Relaxed structures: WMoTe4

Biaxial strain was applied to WMoTe4 in the (0001) plane. Positive strain is tensile. The atoms and the rest of the lattice relaxed, so that the only stress is the imposed one.

WMoTe4 (P-6m2), +2% biaxial strain in the (0001) plane, relaxed in rev-vdW-DF2 (VASP):
{"group": "P-6m2", "cell": {"a": 3.606, "c": 13.946}, "sites": [["Mo", "1b", 0, 0, 0.5], ["Te", "2g", 0, 0, 0.1288], ["Te", "2i", "2/3", "1/3", 0.3717], ["W", "1e", "2/3", "1/3", 0]]}
